Relaxed structures: BaTaS3

The amount of Nb in BaTaS3 was varied, by putting it in place of one Ta atom in cells of 30 and 20 atoms. In each cell the atoms and the lattice relaxed.

BaTaS3 (P63/mmc), relaxed in r2SCAN (VASP):
{"group": "P6_3/mmc", "cell": {"a": 6.923, "c": 5.7}, "sites": [["Ba", "2d", "1/3", "2/3", 0.75], ["S", "6h", 0.1696, 0.3392, 0.25], ["Ta", "2a", 0, 0, 0]]}

Nb substituting for Ta in BaTaS3 (P63/mmc), 16.7% Nb, relaxed in r2SCAN (VASP):
{"group": "R-3", "cell": {"a": 11.99, "c": 17.107}, "sites": [["Ba", "18f", 0.0005, 0.3344, 0.5832], ["Nb", "3a", 0, 0, 0], ["S", "18f", 0, 0.1694, 0.4167], ["S", "18f", 0.0004, 0.8296, 0.9158], ["S", "18f", 0.0011, 0.8313, 0.2501], ["Ta", "3b", 0, 0, 0.5], ["Ta", "6c", 0, 0, 0.1657], ["Ta", "6c", 0, 0, 0.3333]]}

Nb substituting for Ta in BaTaS3 (P63/mmc), 16.7% Nb, relaxed in PBEsol (VASP):
{"group": "R-3", "cell": {"a": 11.736, "c": 16.924}, "sites": [["Ba", "18f", 0.0006, 0.3346, 0.5833], ["Nb", "3a", 0, 0, 0], ["S", "18f", 0, 0.8262, 0.9161], ["S", "18f", 0.0005, 0.8278, 0.2499], ["S", "18f", 0.0007, 0.1731, 0.4167], ["Ta", "3b", 0, 0, 0.5], ["Ta", "6c", 0, 0, 0.1655], ["Ta", "6c", 0, 0, 0.3334]]}

Nb substituting for Ta in BaTaS3 (P63/mmc), 25% Nb, relaxed in r2SCAN (VASP):
{"group": "P-3m1", "cell": {"a": 6.923, "c": 11.412}, "sites": [["Ba", "2d", "1/3", "2/3", 0.3721], ["Ba", "2d", "1/3", "2/3", 0.8775], ["Nb", "1a", 0, 0, 0], ["S", "6i", 0.169, 0.338, 0.6251], ["S", "6i", 0.1704, 0.3408, 0.1262], ["Ta", "1b", 0, 0, 0.5], ["Ta", "2c", 0, 0, 0.2484]]}

Nb substituting for Ta in BaTaS3 (P63/mmc), 25% Nb, relaxed in PBEsol (VASP):
{"group": "P-3m1", "cell": {"a": 6.776, "c": 11.285}, "sites": [["Ba", "2d", "1/3", "2/3", 0.3727], ["Ba", "2d", "1/3", "2/3", 0.8773], ["Nb", "1a", 0, 0, 0], ["S", "6i", 0.1724, 0.3448, 0.6251], ["S", "6i", 0.1736, 0.3471, 0.1258], ["Ta", "1b", 0, 0, 0.5], ["Ta", "2c", 0, 0, 0.2485]]}
